Relaxed structures: TaRu2Al

Films of TaRu2Al with (110) faces were cut to different thicknesses. Each has the bulk's composition, and bare surfaces. The in-plane lattice was held at the bulk's, and all atoms relaxed.

The (110) surface of TaRu2Al (Fm-3m), 4.3 Å film, relaxed in PBEsol (Quantum ESPRESSO):
8
Lattice="4.3283 0 0 0 6.1212 0 0 0 15.1667" pbc="T T F"
Al 2.164 3.061 6.435
Ta 2.164 0 6.599
Ru 0 1.575 6.584
Ru 0 4.547 6.584
Ru 2.164 1.486 8.583
Ta 0 3.061 8.568
Ru 2.164 4.635 8.583
Al 0 0 8.732

The (110) surface of TaRu2Al (Fm-3m), 6.5 Å film, relaxed in PBEsol (Quantum ESPRESSO):
12
Lattice="4.3283 0 0 0 6.1212 0 0 0 17.3335" pbc="T T F"
Al 2.164 3.061 6.364
Ta 2.164 0 6.567
Ru 0 1.557 6.599
Ru 0 4.565 6.599
Al 0 0 8.667
Ru 2.164 1.518 8.667
Ta 0 3.061 8.667
Ru 2.164 4.603 8.667
Ru 0 1.557 10.734
Ru 0 4.565 10.734
Ta 2.164 0 10.766
Al 2.164 3.061 10.97

The (110) surface of TaRu2Al (Fm-3m), 8.7 Å film, relaxed in PBEsol (Quantum ESPRESSO):
16
Lattice="4.3283 0 0 0 6.1212 0 0 0 19.5002" pbc="T T F"
Al 2.164 3.061 6.389
Ta 2.164 0 6.561
Ru 0 1.566 6.6
Ru 0 4.555 6.6
Ta 0 3.061 8.644
Al 0 0 8.65
Ru 2.164 1.52 8.658
Ru 2.164 4.601 8.658
Ru 0 1.54 10.842
Ru 0 4.581 10.842
Ta 2.164 0 10.856
Al 2.164 3.061 10.85
Ru 2.164 1.494 12.901
Ta 0 3.061 12.939
Ru 2.164 4.627 12.901
Al 0 0 13.111
